Relaxed structures: Mg3Zn5S5Se3

In Mg3Zn5S5Se3, one Zn atom in 10 (site 4 of 5) was replaced by Li, Cu or In. All runs used one cell of 32 atoms, in which the atoms and the lattice relaxed.

Mg3Zn5S5Se3 (Pm), relaxed in r2SCAN:
{"group": "Pm", "cell": {"a": 6.866, "b": 3.957, "c": 12.917, "beta": 90.03}, "sites": [["Mg", "1a", 0.3313, 0, 0.7521], ["Mg", "1a", 0.6683, 0, 0.2552], ["Mg", "1b", 0.488, 0.5, 0.5007], ["S", "1a", 0.0109, 0, 0.3144], ["S", "1a", 0.3239, 0, 0.5634], ["S", "1a", 0.9921, 0, 0.8132], ["S", "1b", 0.4914, 0.5, 0.3127], ["S", "1b", 0.508, 0.5, 0.8117], ["Se", "1a", 0.6665, 0, 0.0576], ["Se", "1b", 0.1669, 0.5, 0.0616], ["Se", "1b", 0.8409, 0.5, 0.5643], ["Zn", "1a", 0.0093, 0, 0.4968], ["Zn", "1a", 0.9994, 0, 0.9938], ["Zn", "1b", 0.1679, 0.5, 0.254], ["Zn", "1b", 0.5002, 0.5, 0.9924], ["Zn", "1b", 0.8349, 0.5, 0.756]]}

Mg3Zn5S5Se3 (Pm), relaxed in PBEsol:
{"group": "Pm", "cell": {"a": 6.842, "b": 3.938, "c": 12.852, "beta": 90.0}, "sites": [["Mg", "1a", 0.4877, 0, 0.5009], ["Mg", "1b", 0.3309, 0.5, 0.7528], ["Mg", "1b", 0.6691, 0.5, 0.2555], ["S", "1a", 0.49, 0, 0.3123], ["S", "1a", 0.5097, 0, 0.812], ["S", "1b", 0.0125, 0.5, 0.3144], ["S", "1b", 0.3221, 0.5, 0.5637], ["S", "1b", 0.9907, 0.5, 0.8133], ["Se", "1a", 0.167, 0, 0.0614], ["Se", "1a", 0.8417, 0, 0.5643], ["Se", "1b", 0.6666, 0.5, 0.0572], ["Zn", "1a", 0.1677, 0, 0.2538], ["Zn", "1a", 0.5002, 0, 0.9924], ["Zn", "1a", 0.8354, 0, 0.756], ["Zn", "1b", 0.0091, 0.5, 0.4964], ["Zn", "1b", 0.9994, 0.5, 0.9937]]}

Mg3Zn5S5Se3 (Pm), relaxed in HSE06:
{"group": "Pm", "cell": {"a": 6.892, "b": 3.974, "c": 12.969, "beta": 90.04}, "sites": [["Mg", "1a", 0.488, 0, 0.5007], ["Mg", "1b", 0.3314, 0.5, 0.7515], ["Mg", "1b", 0.668, 0.5, 0.2556], ["S", "1a", 0.4925, 0, 0.3131], ["S", "1a", 0.5066, 0, 0.8112], ["S", "1b", 0.0099, 0.5, 0.3143], ["S", "1b", 0.3252, 0.5, 0.5633], ["S", "1b", 0.9932, 0.5, 0.8129], ["Se", "1a", 0.167, 0, 0.0617], ["Se", "1a", 0.8402, 0, 0.564], ["Se", "1b", 0.6664, 0.5, 0.0581], ["Zn", "1a", 0.168, 0, 0.2542], ["Zn", "1a", 0.5001, 0, 0.9925], ["Zn", "1a", 0.8346, 0, 0.7558], ["Zn", "1b", 0.0092, 0.5, 0.4971], ["Zn", "1b", 0.9995, 0.5, 0.994]]}

Li substituting for Zn (site 4 of 5) in Mg3Zn5S5Se3 (Pm), 1 in 10, spin-polarized, relaxed in r2SCAN:
32
Lattice="0 -7.8381 0 6.8705 -3.9191 0.0126 0.0234 3.9191 13.0199" pbc="T T T"
Zn 3.446 -9.763 0.11
Zn 6.858 -7.838 0.11
Zn 3.446 -5.913 0.11
Li 0.005 0 0.197
S 3.392 -5.874 2.441
S 0.07 -3.919 2.421
S 3.392 -1.964 2.441
S 0.064 0 2.506
Mg 4.613 -7.838 3.234
Zn 1.145 -5.904 3.189
Zn 1.145 -1.934 3.189
Mg 4.63 -3.919 3.255
S 4.676 -7.838 5.677
Se 1.127 -5.866 5.676
S 4.666 -3.919 5.698
Se 1.127 -1.972 5.676
Mg 3.536 -5.882 6.514
Zn 6.828 -3.919 6.542
Mg 3.536 -1.956 6.514
Zn 6.819 -7.838 6.583
S 6.797 -7.838 8.934
S 3.498 -5.883 8.94
S 6.81 -3.919 8.906
S 3.498 -1.956 8.94
Zn 5.708 -5.862 9.713
Mg 2.282 -3.919 9.705
Zn 5.708 -1.976 9.713
Mg 2.275 0 9.698
Se 5.722 -5.861 12.18
Se 2.296 -3.919 12.25
Se 5.722 -1.977 12.18
Se 2.309 0 12.272

Li substituting for Zn (site 4 of 5) in Mg3Zn5S5Se3 (Pm), 1 in 10, spin-polarized, relaxed in PBEsol:
32
Lattice="0 -7.7856 0 6.8485 -3.8928 0.016 0.03 3.8928 12.9647" pbc="T T T"
Zn 3.436 -9.694 0.109
Zn 6.833 -7.786 0.112
Zn 3.436 -5.877 0.109
Li 6.846 -3.893 0.218
S 3.373 -5.834 2.425
S 0.082 -3.893 2.407
S 3.373 -1.952 2.425
S 0.077 0 2.494
Mg 4.606 -7.786 3.216
Zn 1.146 -5.861 3.175
Mg 4.623 -3.893 3.239
Zn 1.146 -1.924 3.175
Se 1.126 -5.826 5.648
Se 1.126 -1.96 5.648
S 4.681 -7.786 5.651
S 4.669 -3.893 5.674
Mg 3.53 -5.844 6.49
Zn 6.813 -3.893 6.521
Mg 3.53 -1.942 6.49
Zn 6.803 -7.786 6.565
S 6.769 -7.786 8.9
S 3.498 -5.844 8.91
S 6.782 -3.893 8.868
S 3.498 -1.942 8.91
Zn 5.692 -5.822 9.676
Mg 2.271 -3.893 9.669
Zn 5.692 -1.964 9.676
Mg 2.262 0 9.662
Se 5.709 -5.827 12.13
Se 5.709 -1.958 12.13
Se 2.278 -3.893 12.209
Se 2.304 0 12.229

Cu substituting for Zn (site 4 of 5) in Mg3Zn5S5Se3 (Pm), 1 in 10, spin-polarized, relaxed in r2SCAN:
32
Lattice="0 -7.8641 0 6.8395 -3.9321 0.0073 0.0136 3.9321 12.9658" pbc="T T T"
Zn 3.422 -5.906 0.11
Zn 0 -3.932 0.09
Cu 6.816 -3.932 0.135
Zn 3.422 -1.958 0.11
S 3.377 -5.896 2.435
S 0.061 -3.932 2.414
S 3.377 -1.968 2.435
S 0.069 0 2.41
Mg 4.583 -7.864 3.227
Zn 1.134 -5.913 3.162
Mg 4.603 -3.932 3.219
Zn 1.134 -1.951 3.162
Se 1.103 -5.895 5.643
Se 1.103 -1.969 5.643
S 4.633 -7.864 5.662
S 4.635 -3.932 5.659
Zn 6.786 -7.864 6.532
Mg 3.509 -5.896 6.485
Zn 6.788 -3.932 6.524
Mg 3.509 -1.968 6.485
S 6.768 -7.864 8.889
S 3.481 -5.895 8.914
S 6.771 -3.932 8.885
S 3.481 -1.969 8.914
Zn 5.695 -5.896 9.677
Mg 2.265 -3.932 9.675
Zn 5.695 -1.968 9.677
Mg 2.27 0 9.658
Se 5.725 -5.929 12.164
Se 2.243 -3.932 12.236
Se 5.725 -1.935 12.164
Se 2.293 0 12.215

Cu substituting for Zn (site 4 of 5) in Mg3Zn5S5Se3 (Pm), 1 in 10, spin-polarized, relaxed in PBEsol:
32
Lattice="0 -7.8214 0 6.8078 -3.9107 0.0086 0.0162 3.9107 12.9061" pbc="T T T"
Zn 6.801 -7.821 0.099
Zn 3.407 -5.879 0.109
Cu 6.779 -3.911 0.141
Zn 3.407 -1.942 0.109
S 3.351 -5.864 2.419
S 0.071 -3.911 2.4
S 3.351 -1.958 2.419
S 0.081 0 2.384
Zn 1.125 -5.882 3.146
Zn 1.125 -1.939 3.146
Mg 4.565 -7.821 3.206
Mg 4.589 -3.911 3.194
S 4.624 -7.821 5.634
Se 1.094 -5.863 5.613
S 4.627 -3.911 5.627
Se 1.094 -1.958 5.613
Zn 6.758 -7.821 6.51
Mg 3.496 -5.863 6.456
Zn 6.76 -3.911 6.501
Mg 3.496 -1.959 6.456
S 6.73 -7.821 8.85
S 6.731 -3.911 8.845
S 3.477 -5.862 8.879
S 3.477 -1.959 8.879
Zn 5.673 -5.864 9.641
Mg 2.252 -3.911 9.635
Zn 5.673 -1.957 9.641
Mg 2.255 0 9.61
Se 5.706 -5.906 12.114
Se 5.706 -1.916 12.114
Se 2.222 -3.911 12.191
Se 2.284 0 12.164

In substituting for Zn (site 4 of 5) in Mg3Zn5S5Se3 (Pm), 1 in 10, relaxed in r2SCAN:
32
Lattice="0 -8.0005 0 6.8524 -4.0003 0.056 0.1055 4.0003 13.0838" pbc="T T T"
Zn 3.378 -6.057 0.122
Zn 0.092 -4 0.107
Zn 3.378 -1.944 0.122
In 6.45 -4 0.259
S 0.151 -4 2.445
S 3.486 -5.992 2.468
S 3.486 -2.008 2.468
S 0.238 0 2.755
Mg 4.655 -8.001 3.294
Zn 1.27 -5.948 3.277
Mg 4.683 -4 3.302
Zn 1.27 -2.052 3.277
Se 1.161 -5.959 5.742
Se 1.161 -2.042 5.742
S 4.684 -8.001 5.752
S 4.683 -4 5.754
Mg 3.575 -5.995 6.572
Zn 6.876 -4 6.552
Mg 3.575 -2.005 6.572
Zn 6.834 -8.001 6.681
S 6.878 -4 8.917
S 6.801 -8.001 9.04
S 3.514 -5.987 9.004
S 3.514 -2.014 9.004
Zn 5.75 -5.942 9.699
Zn 5.75 -2.059 9.699
Mg 2.345 0 9.75
Mg 2.309 -4 9.788
Se 5.71 -5.742 12.169
Se 5.71 -2.258 12.169
Se 2.459 0 12.334
Se 2.251 -4 12.373

In substituting for Zn (site 4 of 5) in Mg3Zn5S5Se3 (Pm), 1 in 10, relaxed in PBEsol:
32
Lattice="0 -7.9752 0 6.8446 -3.9876 0.031 0.0584 3.9876 12.9888" pbc="T T T"
Zn 3.385 -6.027 0.13
Zn 0.129 -3.988 0.143
In 6.523 -3.988 0.118
Zn 3.385 -1.948 0.13
S 0.136 -3.988 2.449
S 3.431 -5.98 2.453
S 3.431 -1.995 2.453
S 0.163 0 2.637
Mg 4.631 -7.975 3.249
Zn 1.216 -5.95 3.237
Zn 1.216 -2.026 3.237
Mg 4.623 -3.988 3.271
S 4.668 -7.975 5.694
Se 1.12 -5.953 5.691
S 4.66 -3.988 5.706
Se 1.12 -2.022 5.691
Mg 3.545 -5.983 6.508
Zn 6.837 -3.988 6.508
Mg 3.545 -1.992 6.508
Zn 6.806 -7.975 6.609
S 3.5 -5.976 8.936
S 6.826 -3.988 8.853
S 3.5 -1.999 8.936
S 6.765 -7.975 8.957
Zn 5.728 -5.932 9.614
Zn 5.728 -2.043 9.614
Mg 2.289 -3.988 9.673
Mg 2.308 0 9.668
Se 5.661 -5.695 12.092
Se 5.661 -2.28 12.092
Se 2.426 0 12.25
Se 2.271 -3.988 12.251

In substituting for Zn (site 4 of 5) in Mg3Zn5S5Se3 (Pm), 1 in 10, relaxed in HSE06:
32
Lattice="0 -8.0343 0 6.885 -4.0172 0.0462 0.0869 4.0172 13.1282" pbc="T T T"
Zn 3.399 -6.071 0.125
Zn 0.09 -4.017 0.112
Zn 3.399 -1.963 0.125
In 6.535 -4.017 0.208
S 3.492 -6.019 2.486
S 0.132 -4.017 2.463
S 3.492 -2.015 2.486
S 0.201 0 2.733
Mg 4.666 -8.034 3.304
Zn 1.255 -5.983 3.288
Mg 4.684 -4.017 3.316
Zn 1.255 -2.052 3.288
S 4.69 -8.034 5.765
Se 1.159 -5.987 5.764
S 4.687 -4.017 5.77
Se 1.159 -2.047 5.764
Mg 3.581 -6.023 6.585
Zn 6.897 -4.017 6.567
Mg 3.581 -2.011 6.585
Zn 6.857 -8.034 6.694
S 6.906 -4.017 8.946
S 3.517 -6.017 9.021
S 3.517 -2.017 9.021
S 6.834 -8.034 9.068
Zn 5.765 -5.966 9.731
Zn 5.765 -2.068 9.731
Mg 2.322 -4.017 9.8
Mg 2.347 0 9.772
Se 5.718 -5.771 12.215
Se 5.718 -2.264 12.215
Se 2.28 -4.017 12.391
Se 2.446 0 12.367
